Relaxed structures: CdHgZnTe3

One point defect at a time was put into CdHgZnTe3: Cd vacancy; Te vacancy (next to 1 Cd and 3 Hg). The perfect cell has 24 atoms. Its lattice was held, and the atoms relaxed.

A neutral Cd vacancy in CdHgZnTe3 (P3m1), 24-atom cell, relaxed in r2SCAN (VASP):
{"group": "P3m1", "cell": {"a": 9.059, "c": 11.16}, "sites": [["Cd", "3d", 0.0125, 0.5063, 0.3456], ["Hg", "1b", "1/3", "2/3", 0.9906], ["Hg", "3d", 0.311, 0.1555, 0.9907], ["Te", "1a", 0, 0, 0.1141], ["Te", "1b", "1/3", "2/3", 0.7345], ["Te", "1c", "2/3", "1/3", 0.4295], ["Te", "3d", 0.1532, 0.3063, 0.4231], ["Te", "3d", 0.3318, 0.1659, 0.738], ["Te", "3d", 0.5017, 0.0035, 0.0868], ["Zn", "1c", "2/3", "1/3", 0.668], ["Zn", "3d", 0.1671, 0.3342, 0.6575]]}

A neutral Cd vacancy in CdHgZnTe3 (P3m1), 24-atom cell, relaxed in PBE (VASP):
{"group": "P3m1", "cell": {"a": 9.161, "c": 11.272}, "sites": [["Cd", "3d", 0.0131, 0.5066, 0.3462], ["Hg", "1b", "1/3", "2/3", 0.9913], ["Hg", "3d", 0.3126, 0.1563, 0.9911], ["Te", "1a", 0, 0, 0.1125], ["Te", "1b", "1/3", "2/3", 0.7349], ["Te", "1c", "2/3", "1/3", 0.4284], ["Te", "3d", 0.1532, 0.3063, 0.4228], ["Te", "3d", 0.3321, 0.166, 0.7378], ["Te", "3d", 0.5016, 0.0032, 0.0873], ["Zn", "1c", "2/3", "1/3", 0.6668], ["Zn", "3d", 0.1672, 0.3344, 0.6574]]}

A neutral Te vacancy (next to 1 Cd and 3 Hg) in CdHgZnTe3 (P3m1), 24-atom cell, relaxed in r2SCAN (VASP):
23
Lattice="4.5296 -7.8455 0 -9.0592 0 0 0 0 -11.16" pbc="T T T"
Hg 1.761 -3.637 -11.052
Hg -4.088 -7.583 -10.863
Hg -2.282 -4.428 -10.868
Te -0.124 -7.779 -8.391
Te 2.12 -3.845 -8.192
Te 4.38 -7.769 -8.128
Te -2.411 -3.836 -8.128
Zn -2.27 -6.539 -7.408
Zn 1.977 -6.482 -7.422
Zn -0.099 -2.562 -7.411
Zn -4.728 -2.402 -7.423
Te -2.339 -6.497 -4.752
Te 2.125 -6.363 -4.737
Te -4.756 -2.589 -4.739
Te -0.137 -2.539 -4.71
Cd -2.475 -1.192 -4.069
Cd -4.563 -5.216 -3.675
Cd -0.175 -5.121 -3.573
Cd -6.979 -1.214 -3.574
Hg -2.464 -1.242 -1.014
Te -4.768 -5.102 -0.857
Te -0.015 -5.536 -0.812
Te -6.532 -1.152 -0.813

A neutral Te vacancy (next to 1 Cd and 3 Hg) in CdHgZnTe3 (P3m1), 24-atom cell, relaxed in PBE (VASP):
23
Lattice="4.5806 -7.9338 0 -9.1612 0 0 0 0 -11.2719" pbc="T T T"
Hg 1.814 -3.697 -11.175
Hg -4.129 -7.67 -10.958
Hg -2.305 -4.479 -10.964
Te -0.132 -7.862 -8.473
Te 2.144 -3.886 -8.281
Te 4.431 -7.854 -8.196
Te -2.439 -3.882 -8.198
Zn -2.3 -6.61 -7.469
Zn 1.993 -6.547 -7.494
Zn -0.099 -2.591 -7.492
Zn -4.787 -2.426 -7.494
Te -2.37 -6.568 -4.784
Te 2.147 -6.429 -4.782
Te -4.815 -2.62 -4.783
Te -0.125 -2.576 -4.76
Cd -2.494 -1.21 -4.177
Cd -4.617 -5.273 -3.708
Cd -0.181 -5.181 -3.601
Cd -7.057 -1.223 -3.603
Hg -2.523 -1.249 -1.054
Te -4.811 -5.166 -0.862
Te -0.017 -5.595 -0.816
Te -6.609 -1.165 -0.818
